Relaxed structures: SrCaCu2As2

Films of SrCaCu2As2 with (11-20) faces were cut to different thicknesses. Each has the bulk's composition, and bare surfaces. The in-plane lattice was held at the bulk's, and all atoms relaxed.

The (11-20) surface of SrCaCu2As2 (P-3m1), 4.2 Å film, relaxed in HSE06:
12
Lattice="8.2066 0 0 0 7.3446 0 0 0 15.0839" pbc="T T F"
As 2.129 1.394 6.549
As 6.078 5.95 6.549
Cu 6.087 0.945 6.598
Sr 0 3.672 6.553
Cu 2.12 6.399 6.598
Ca 4.103 3.672 6.698
Ca 4.103 0 8.386
Sr 0 0 8.531
As 6.078 2.278 8.535
Cu 2.12 2.727 8.486
Cu 6.087 4.618 8.486
As 2.129 5.067 8.535

The (11-20) surface of SrCaCu2As2 (P-3m1), 4.2 Å film, relaxed in PBEsol:
12
Lattice="8.1475 0 0 0 7.2189 0 0 0 15.0839" pbc="T T F"
As 2.12 1.303 6.495
Sr 0 3.609 6.55
As 6.028 5.916 6.495
Cu 6.033 0.995 6.688
Ca 4.074 3.609 6.677
Cu 2.115 6.224 6.688
Ca 4.074 0 8.407
Cu 2.115 2.615 8.396
Cu 6.033 4.604 8.396
Sr 0 0 8.534
As 6.028 2.306 8.589
As 2.12 4.913 8.589

The (11-20) surface of SrCaCu2As2 (P-3m1), 4.2 Å film, relaxed in r2SCAN:
12
Lattice="8.2488 0 0 0 7.2788 0 0 0 15.0839" pbc="T T F"
As 2.14 1.332 6.506
Sr 0 3.639 6.512
As 6.109 5.946 6.506
Cu 6.136 0.972 6.689
Ca 4.124 3.639 6.695
Cu 2.113 6.307 6.689
Ca 4.124 0 8.389
Cu 2.113 2.667 8.395
Cu 6.136 4.612 8.395
Sr 0 0 8.572
As 6.109 2.307 8.578
As 2.14 4.972 8.578

The (11-20) surface of SrCaCu2As2 (P-3m1), 6.3 Å film, relaxed in HSE06:
18
Lattice="8.2066 0 0 0 7.3446 0 0 0 17.1679" pbc="T T F"
As 2.185 1.449 6.356
Sr 0 3.672 6.449
As 6.022 5.896 6.356
Cu 6.006 0.858 6.733
Ca 4.103 3.672 6.66
Cu 2.201 6.487 6.733
Sr 0 0 8.584
Ca 4.103 0 8.584
Cu 2.108 2.363 8.584
As 6.136 2.469 8.584
As 2.071 4.875 8.584
Cu 6.099 4.982 8.584
Cu 6.006 0.858 10.435
Cu 2.201 6.487 10.435
Ca 4.103 3.672 10.508
Sr 0 3.672 10.718
As 2.185 1.449 10.811
As 6.022 5.896 10.811

The (11-20) surface of SrCaCu2As2 (P-3m1), 6.3 Å film, relaxed in PBEsol:
18
Lattice="8.1475 0 0 0 7.2189 0 0 0 17.1679" pbc="T T F"
As 2.175 1.38 6.386
As 5.972 5.839 6.386
Sr 0 3.609 6.455
Ca 4.074 3.609 6.658
Cu 5.965 0.9 6.797
Cu 2.182 6.319 6.797
Sr 0 0 8.584
Ca 4.074 0 8.584
Cu 2.098 2.303 8.584
As 6.098 2.493 8.584
As 2.05 4.726 8.584
Cu 6.049 4.916 8.584
Cu 5.965 0.9 10.371
Cu 2.182 6.319 10.371
Ca 4.074 3.609 10.51
Sr 0 3.609 10.713
As 2.175 1.38 10.782
As 5.972 5.839 10.782

The (11-20) surface of SrCaCu2As2 (P-3m1), 6.3 Å film, relaxed in r2SCAN:
18
Lattice="8.2488 0 0 0 7.2788 0 0 0 17.1679" pbc="T T F"
As 2.196 1.406 6.38
Sr 0 3.639 6.436
As 6.053 5.873 6.38
Ca 4.124 3.639 6.651
Cu 6.048 0.878 6.797
Cu 2.201 6.401 6.797
Sr 0 0 8.584
Ca 4.124 0 8.584
Cu 2.123 2.337 8.584
As 6.165 2.491 8.584
As 2.084 4.788 8.584
Cu 6.126 4.942 8.584
Cu 6.048 0.878 10.371
Cu 2.201 6.401 10.371
Ca 4.124 3.639 10.517
Sr 0 3.639 10.732
As 2.196 1.406 10.787
As 6.053 5.873 10.787

The (11-20) surface of SrCaCu2As2 (P-3m1), 8.3 Å film, relaxed in HSE06:
24
Lattice="8.2066 0 0 0 7.3446 0 0 0 19.2518" pbc="T T F"
As 2.205 1.421 6.444
Sr 0 3.672 6.439
As 6.001 5.923 6.444
Ca 4.103 3.672 6.648
Cu 5.901 0.897 6.673
Cu 2.306 6.447 6.673
Sr 0 0 8.453
As 6.123 2.45 8.495
As 2.084 4.895 8.495
Cu 2.108 2.433 8.626
Cu 6.099 4.911 8.626
Ca 4.103 0 8.672
Cu 6.099 1.239 10.625
Ca 4.103 3.672 10.58
Cu 2.108 6.106 10.625
As 2.084 1.223 10.757
Sr 0 3.672 10.799
As 6.123 6.122 10.757
Ca 4.103 0 12.604
Cu 2.306 2.775 12.579
Cu 5.901 4.57 12.579
Sr 0 0 12.813
As 6.001 2.251 12.808
As 2.205 5.094 12.808

The (11-20) surface of SrCaCu2As2 (P-3m1), 8.3 Å film, relaxed in PBEsol:
24
Lattice="8.1475 0 0 0 7.2189 0 0 0 19.2518" pbc="T T F"
As 2.206 1.363 6.475
Sr 0 3.609 6.468
As 5.942 5.856 6.475
Ca 4.074 3.609 6.671
Cu 5.863 0.923 6.758
Cu 2.284 6.296 6.758
Sr 0 0 8.48
As 6.084 2.441 8.54
As 2.063 4.778 8.54
Cu 2.096 2.374 8.624
Cu 6.052 4.845 8.624
Ca 4.074 0 8.695
Cu 6.052 1.236 10.627
Ca 4.074 3.609 10.557
Cu 2.096 5.983 10.627
As 2.063 1.168 10.712
As 6.084 6.051 10.712
Sr 0 3.609 10.771
Cu 2.284 2.687 12.494
Cu 5.863 4.532 12.494
Ca 4.074 0 12.581
Sr 0 0 12.784
As 5.942 2.246 12.777
As 2.206 4.973 12.777

The (11-20) surface of SrCaCu2As2 (P-3m1), 8.3 Å film, relaxed in r2SCAN:
24
Lattice="8.2488 0 0 0 7.2788 0 0 0 19.2518" pbc="T T F"
Sr 0 3.639 6.439
As 2.214 1.385 6.463
As 6.035 5.894 6.463
Cu 5.97 0.908 6.748
Ca 4.124 3.639 6.652
Cu 2.278 6.37 6.748
Sr 0 0 8.489
As 6.148 2.451 8.526
As 2.101 4.827 8.526
Cu 2.127 2.402 8.621
Cu 6.122 4.877 8.621
Ca 4.124 0 8.669
Cu 6.122 1.238 10.63
Ca 4.124 3.639 10.583
Cu 2.127 6.041 10.63
As 2.101 1.188 10.726
As 6.148 6.091 10.726
Sr 0 3.639 10.763
Cu 2.278 2.731 12.504
Cu 5.97 4.548 12.504
Ca 4.124 0 12.6
Sr 0 0 12.813
As 6.035 2.254 12.788
As 2.214 5.024 12.788
